Relaxed structures: WO3

The crystal structure of WO3 was changed from P21/c to Pm-3m or P4/nmm. The composition was held, and the atoms and the lattice relaxed within each structure's symmetry.

WO3 (P21/c), relaxed in r2SCAN (VASP) (doubtful):
{"group": "P2_1/c", "cell": {"a": 5.3, "b": 5.209, "c": 7.72, "beta": 91.48}, "sites": [["O", "4e", 0.0413, 0.0376, 0.7829], ["O", "4e", 0.2484, 0.6843, 0.9936], ["O", "4e", 0.4663, 0.0354, 0.217], ["W", "4e", 0.246, 0.7353, 0.7162]]}

WO3 (P21/c), relaxed in PBEsol (Quantum ESPRESSO):
{"group": "P2_1/c", "cell": {"a": 5.315, "b": 5.254, "c": 7.712, "beta": 91.05}, "sites": [["O", "4e", 0.0362, 0.0313, 0.7767], ["O", "4e", 0.2486, 0.6978, 0.9932], ["O", "4e", 0.4713, 0.0317, 0.2234], ["W", "4e", 0.2466, 0.733, 0.7189]]}

WO3 (P21/c), relaxed in AM05 (VASP):
{"group": "P2_1/c", "cell": {"a": 5.364, "b": 5.343, "c": 7.745, "beta": 90.14}, "sites": [["O", "4e", 0.0097, 0.0059, 0.7665], ["O", "4e", 0.2497, 0.7201, 0.9946], ["O", "4e", 0.4964, 0.0068, 0.2335], ["W", "4e", 0.2492, 0.7277, 0.7213]]}

WO3 (P4/nmm), relaxed in AM05 (VASP):
{"group": "P4/nmm", "origin": 2, "cell": {"a": 5.333, "c": 3.932}, "sites": [["O", "2c", 0.25, 0.25, 0.5104], ["O", "4d", 0, 0, 0], ["W", "2c", 0.25, 0.25, 0.0622]]}
